Tetragonal Zr3TiTa4Si4 from first principles

Zr3TiTa4Si4 was modelled from ZrTaSi (P4/nmm) by replacing 25% of the Zr by Ti in an ordered pattern.

How was it computed?
Our DFT code relaxed the cell in r2SCAN, with our DFT code's soft PAW datasets, plane waves to 500 eV, Gaussian smearing of 0.1 eV. A copy was also relaxed with the hybrid HSE06 (our DFT code) and PBEsol (our DFT code).

Computing times, on virtual CPUs of a shared AMD EPYC server
Method | k-points | One run
r2SCAN (our DFT code) | 7×7×7 | 87 s on 1 CPU
PBEsol (our DFT code) | 7×7×7 | 65 s on 1 CPU
r2SCAN-L (VASP) | 7×7×7 | not given
r2SCAN+SOC (our DFT code) | 7×7×7 | 1.8 min on 2 CPUs
HSE06 (our DFT code) | 7×7×7 | 70 s on 12 CPUs
PBEsol+DMFT (w2dynamics) | 6×6×6 | not given
One run is the wall time to compute the 12-atom cell from scratch, at fixed geometry with those k-points, plus any analysis of its bands, orbitals and charges, which differs between methods. DMFT's k-points and times are for primitive cells, which can have fewer atoms, and one run covers its bands and all the iterations of its loop.

HSE06 tends to make a metal's bands too wide and its moments too large, so a GGA is often nearer to measurement. The density of states is a broadened average over interpolated bands, and can be 20% or more from the value at the Fermi level itself.

Where are the atoms?
The crystal is tetragonal (I4mm). Its primitive cell in POSCAR format:
Zr3TiTa4Si4
1.0
-3.8062 3.8062 0
-3.8062 -3.8062 0
3.8062 0 7.3568
Si Ti Zr Ta
4 1 3 4
Direct
0.1173 0.1173 0.7346
0.6203 0.6203 0.7405
0.3813 0.8813 0.2626
0.8813 0.3813 0.2626
0.9289 0.9289 0.3578
0.4311 0.4311 0.3622
0.5687 0.0687 0.6374
0.0687 0.5687 0.6374
0.0006 0.0006 0.0012
0.5006 0.5006 0.0012
0.0006 0.5006 0.0012
0.5006 0.0006 0.0012

What is known of its stability?
At 0 K, r2SCAN finds no imaginary vibration at the zone centre, though PBEsol finds almost no stiffness against one strain. Its r2SCAN energy of mixing from ZrTaSi and TiTaSi in the P4/nmm structure is +13 meV/atom.

What does the calculation predict?
Formation energy (eV/atom): r2SCAN gives −0.698, HSE06 gives −0.742, PBEsol gives −0.697
Volume per atom (Å³): r2SCAN gives 17.76, HSE06 gives 17.66, PBEsol gives 17.40
Density of states within 0.4 eV of E_F (states/eV per atom): r2SCAN gives 0.42, HSE06 gives 0.33, PBEsol gives 0.45

It has no band gap in r2SCAN, and the states at the Fermi level are mainly Zr d, Ta d and Ti d. It has none in HSE06 either. Dynamical mean-field theory (PBEsol+DMFT in w2dynamics; U = 3.7 eV and J = 0.57 eV on Ti d) describes the paramagnet at 600 K. Such results depend on U and J. The paramagnet is a Fermi liquid. It has a mass enhancement of 1.0 and no large unscreened d moment.